Relaxed structures: LiAlO2

One point defect at a time was put into LiAlO2: Al vacancy; Li-on-Al antisite; H interstitial. The perfect cell has 32 atoms. Its lattice was held, and the atoms relaxed.

A neutral Li-on-Al antisite in LiAlO2 (P41212), 32-atom cell, spin-polarized, relaxed in PBEsol (VASP):
32
Lattice="-5.1732 5.1732 0 -5.1732 -5.1732 0 5.1732 0 6.2647" pbc="T T T"
Al -9.427 0.885 0.006
Li -6.098 4.174 0.001
O -9.242 -0.871 0.127
O -4.16 -0.841 0.139
O -3.664 -3.433 1.436
O -3.679 1.728 1.433
Li -1.636 1.575 1.527
Al -3.533 -1.664 1.568
O -1.782 -1.494 1.597
Li -6.778 1.638 1.586
Al -3.479 3.482 1.57
O -6.888 -1.523 1.675
O -4.336 -1.077 3.016
O 1.044 -1.034 3.06
Al -6.099 -0.926 3.132
Li -0.903 -0.903 3.132
Li 0.906 0.906 3.132
Li -4.216 0.957 3.132
O -6.25 0.837 3.249
O -1.034 1.044 3.205
O -1.523 3.459 4.59
Al -1.664 -3.533 4.696
O -1.494 -1.782 4.668
Li -3.536 -1.604 4.678
Li 1.575 -1.636 4.737
Al -1.692 1.694 4.695
O -3.445 1.494 4.832
O 1.74 1.509 4.829
O -0.841 -4.16 6.126
O -0.871 1.105 6.138
Li -0.999 -0.925 6.264
Al 0.885 0.92 6.259

A neutral H interstitial in LiAlO2 (P41212), 32-atom cell, relaxed in PBEsol (VASP):
33
Lattice="-5.1732 5.1732 0 -5.1732 -5.1732 0 5.1732 0 6.2647" pbc="T T T"
Al -4.197 -4.218 0.033
Li -6.112 -0.943 0.04
Li -6.076 4.244 0.015
Al -4.254 0.918 0.071
O -9.228 -0.805 0.165
O -4.091 -0.842 0.15
O -3.568 -3.382 1.439
O -3.599 1.785 1.439
Al -3.428 -1.621 1.584
Li -6.737 1.673 1.587
Li -1.605 1.676 1.564
Al -3.447 3.558 1.607
O -6.855 -1.481 1.721
O -1.666 -1.46 1.703
O -4.268 -1.064 3.033
Li 0.814 1.198 2.995
O 0.925 -0.979 3.068
Al -0.858 -0.857 3.144
Li -4.139 0.986 3.122
Al -6.038 -0.879 3.16
O -6.126 0.904 3.262
O -1.051 0.91 3.255
H 1.917 0.304 4.303
O -1.519 -1.68 4.581
O -1.512 3.493 4.599
Al -1.507 -3.437 4.699
Li 1.605 -1.724 4.75
Li -3.421 -1.278 4.705
Al -1.627 1.723 4.713
O 1.866 1.225 4.752
O -3.39 1.496 4.826
O -0.822 1.095 6.149
O -0.782 -4.033 6.171
